Relaxed structures: PdNiGe

In PdNiGe, one Ge atom in 8 was replaced by Cr or Ag. All runs used one cell of 24 atoms, in which the atoms and the lattice relaxed.

Cr substituting for Ge in PdNiGe (P4/nmm), 1 in 8, spin-polarized, relaxed in r2SCAN:
{"group": "I4mm", "cell": {"a": 7.197, "c": 12.554}, "sites": [["Cr", "2a", 0, 0, 0.3682], ["Ge", "2a", 0, 0, 0.8796], ["Ge", "4b", 0, 0.5, 0.3787], ["Ge", "8c", 0.2494, 0.2494, 0.6235], ["Ni", "8d", 0, 0.2488, 0.5016], ["Ni", "8d", 0, 0.2517, 0.0008], ["Pd", "2a", 0, 0, 0.168], ["Pd", "2a", 0, 0, 0.6789], ["Pd", "4b", 0, 0.5, 0.1818], ["Pd", "8c", 0.244, 0.244, 0.8202]]}

Cr substituting for Ge in PdNiGe (P4/nmm), 1 in 8, spin-polarized, relaxed in PBEsol:
{"group": "I4mm", "cell": {"a": 7.145, "c": 12.5}, "sites": [["Cr", "2a", 0, 0, 0.3698], ["Ge", "2a", 0, 0, 0.8789], ["Ge", "4b", 0, 0.5, 0.3773], ["Ge", "8c", 0.2492, 0.2492, 0.6242], ["Ni", "8d", 0, 0.2473, 0.4999], ["Ni", "8d", 0, 0.2519, 0.001], ["Pd", "2a", 0, 0, 0.1715], ["Pd", "2a", 0, 0, 0.6796], ["Pd", "4b", 0, 0.5, 0.181], ["Pd", "8c", 0.2455, 0.2455, 0.8208]]}

Ag substituting for Ge in PdNiGe (P4/nmm), 1 in 8, relaxed in r2SCAN:
{"group": "I4mm", "cell": {"a": 7.194, "c": 12.681}, "sites": [["Ag", "2a", 0, 0, 0.3652], ["Ge", "2a", 0, 0, 0.8791], ["Ge", "4b", 0, 0.5, 0.3803], ["Ge", "8c", 0.2495, 0.2495, 0.1233], ["Ni", "8d", 0, 0.2509, 0.9996], ["Ni", "8d", 0, 0.254, 0.5063], ["Pd", "2a", 0, 0, 0.1595], ["Pd", "2a", 0, 0, 0.6772], ["Pd", "4b", 0, 0.5, 0.1841], ["Pd", "8c", 0.2374, 0.2374, 0.8183]]}

Ag substituting for Ge in PdNiGe (P4/nmm), 1 in 8, relaxed in PBEsol:
{"group": "I4mm", "cell": {"a": 7.142, "c": 12.651}, "sites": [["Ag", "2a", 0, 0, 0.3653], ["Ge", "2a", 0, 0, 0.8784], ["Ge", "4b", 0, 0.5, 0.3792], ["Ge", "8c", 0.2494, 0.2494, 0.1241], ["Ni", "8d", 0, 0.2509, 0.9995], ["Ni", "8d", 0, 0.2536, 0.506], ["Pd", "2a", 0, 0, 0.1606], ["Pd", "2a", 0, 0, 0.6779], ["Pd", "4b", 0, 0.5, 0.1834], ["Pd", "8c", 0.2378, 0.2378, 0.8185]]}
